Relaxed structures: TiIrO4

Shear strain was applied to TiIrO4 between [010] and [100]. The strain is the decrease of the right angle between them, in hundredths of a radian. Indices refer to the conventional cell of the ordered crystal (Cmmm). On the tetragonal axes of the simpler crystal in which Ti and Ir aren't told apart, [010] is of the type <110> and [100] is of the type <110>. Only the atoms relaxed in the strained cells.

TiIrO4 (Cmmm), relaxed in PBE (GPAW):
{"group": "Cmmm", "cell": {"a": 6.473, "b": 6.519, "c": 3.086}, "sites": [["Ir", "2c", 0, 0.5, 0.5], ["O", "4h", 0.1932, 0, 0.5], ["O", "4i", 0, 0.3066, 0], ["Ti", "2a", 0, 0, 0]]}

TiIrO4 (Cmmm), +1.8% shear strain between [010] and [100], relaxed in PBE (GPAW):
{"group": "P2/m", "cell": {"a": 4.552, "b": 3.086, "c": 4.635, "beta": 90.4}, "sites": [["Ir", "1h", 0.5, 0.5, 0.5], ["O", "2m", 0.3038, 0, 0.6906], ["O", "2n", 0.1959, 0.5, 0.1906], ["Ti", "1a", 0, 0, 0]]}

TiIrO4 (Cmmm), +3.6% shear strain between [010] and [100], relaxed in PBE (GPAW):
{"group": "P2/m", "cell": {"a": 4.511, "b": 3.086, "c": 4.676, "beta": 90.4}, "sites": [["Ir", "1h", 0.5, 0.5, 0.5], ["O", "2m", 0.3009, 0, 0.6879], ["O", "2n", 0.1988, 0.5, 0.188], ["Ti", "1a", 0, 0, 0]]}

TiIrO4 (Cmmm), +5.4% shear strain between [010] and [100], relaxed in PBE (GPAW):
{"group": "P2/m", "cell": {"a": 4.469, "b": 3.086, "c": 4.717, "beta": 90.4}, "sites": [["Ir", "1h", 0.5, 0.5, 0.5], ["O", "2m", 0.298, 0, 0.6853], ["O", "2n", 0.2015, 0.5, 0.1856], ["Ti", "1a", 0, 0, 0]]}
